Relaxed structures: TiSiC2

Biaxial strain was applied to TiSiC2 in the (0001) plane. Positive strain is tensile. Indices refer to the conventional cell of the ordered crystal (P3m1). The atoms and the rest of the lattice relaxed, so that the only stress is the imposed one.

TiSiC2 (P3m1), -2.4% biaxial strain in the (0001) plane, relaxed in PBE (VASP):
{"group": "P3m1", "cell": {"a": 3.171, "c": 5.286}, "sites": [["C", "1a", 0, 0, 0.1421], ["C", "1c", "2/3", "1/3", 0.6032], ["Si", "1a", 0, 0, 0.5001], ["Ti", "1c", "2/3", "1/3", 0.0045]]}

TiSiC2 (P3m1), -1.2% biaxial strain in the (0001) plane, relaxed in PBE (VASP):
{"group": "P3m1", "cell": {"a": 3.21, "c": 5.224}, "sites": [["C", "1a", 0, 0, 0.1389], ["C", "1c", "2/3", "1/3", 0.6021], ["Si", "1a", 0, 0, 0.5008], ["Ti", "1c", "2/3", "1/3", 0.0083]]}

TiSiC2 (P3m1), +1.2% biaxial strain in the (0001) plane, relaxed in PBE (VASP):
{"group": "P3m1", "cell": {"a": 3.288, "c": 5.086}, "sites": [["C", "1a", 0, 0, 0.1314], ["C", "1c", "2/3", "1/3", 0.5991], ["Si", "1a", 0, 0, 0.5024], ["Ti", "1c", "2/3", "1/3", 0.0171]]}

TiSiC2 (P3m1), +2.4% biaxial strain in the (0001) plane, relaxed in PBE (VASP):
{"group": "P3m1", "cell": {"a": 3.327, "c": 5.007}, "sites": [["C", "1a", 0, 0, 0.127], ["C", "1c", "2/3", "1/3", 0.5971], ["Si", "1a", 0, 0, 0.5036], ["Ti", "1c", "2/3", "1/3", 0.0223]]}

TiSiC2 (P3m1), +2.4% biaxial strain in the (0001) plane, other dimensions held, relaxed in PBE (VASP):
{"group": "P3m1", "cell": {"a": 3.327, "c": 5.158}, "sites": [["C", "1a", 0, 0, 0.1318], ["C", "1c", "2/3", "1/3", 0.6004], ["Si", "1a", 0, 0, 0.5009], ["Ti", "1c", "2/3", "1/3", 0.0169]]}
